Orthorhombic HfTiMo6 from first principles

HfTiMo6 was modelled from HfTiNb6 (Cmmm) by replacing Nb by Mo.

The geometry is from PBEsol (420 eV cutoff) under symmetry constraints. Values from the hybrid HSE06 and the machine-learned potential MACE-MPA-0 follow a separate relaxation.

Computing times, on virtual CPUs of a shared AMD EPYC server
Method | k-points | One run
PBEsol | 7×7×8 | 48 s on 1 CPU
r2SCAN | 7×7×8 | 85 s on 1 CPU
HSE06 | 6×6×7 | 1.8 min on 6 CPUs
MACE-MPA-0 | n/a | under 1 s on 1 CPU
PBEsol+DMFT (w2dynamics) | 8×6×6 | not given
One run is the wall time to compute the 8-atom cell from scratch, at fixed geometry with those k-points, plus any analysis of its bands, orbitals and charges, which differs between methods. DMFT's k-points and times are for primitive cells, which can have fewer atoms, and one run covers its bands and all the iterations of its loop.

The resistivity is only the part that phonons cause in a perfect, ordered crystal, by the Boltzmann equation with harmonic phonons and no thermal expansion. In tests, half of 74 compounds measured 1.1 to 2 times r2SCAN's value, or 1.2 to 2.1 times PBEsol's, in part from their defects. A quarter measured more, carbides often several times as much, and a few about a third less than was computed. Spin-orbit coupling is left out, and can matter with Hf: in tests with Ta, W, Re, Ir and Pt, leaving it out put the resistivity 4 to 36% low. The mean over directions is the inverse of the mean conductivity, and is near a polycrystal's value. HSE06 tends to make a metal's bands too wide and its moments too large, so a GGA is often nearer to measurement.

Formation energy (eV/atom): PBEsol gives −0.063, HSE06 gives 0.004, MACE-MPA-0 gives −0.067
Volume per atom (Å³): PBEsol gives 15.76, HSE06 gives 15.93, MACE-MPA-0 gives 16.42
Resistivity from phonons at 300 K (mean over directions), in μΩ cm: PBEsol gives 7.66
Bulk modulus (GPa): PBEsol gives 230, MACE-MPA-0 gives 238

It has no band gap in PBEsol. It has none in HSE06 either. Dynamical mean-field theory (PBEsol+DMFT in w2dynamics; U = 3.2 eV and J = 0.53 eV on Mo d; U = 3.7 eV and J = 0.57 eV on Ti d) describes the paramagnet at 600 K. Such results depend on U and J. The paramagnet is a Fermi liquid. It has a mass enhancement of 1.1 and no large unscreened d moment.

At 0 K, PBEsol finds no imaginary vibration in a supercell of 96 atoms.

The crystal is orthorhombic (Cmmm). Its primitive cell in POSCAR format:
HfTiMo6
1.0
3.1611 -4.476 0
3.1611 4.476 0
0 0 4.4561
Ti Mo Hf
1 6 1
Direct
0.5 0.5 0
0 0.5 0
0.5 0 0
0.2557 0.2557 0.5
0.7443 0.7443 0.5
0.7482 0.2518 0.5
0.2518 0.7482 0.5
0 0 0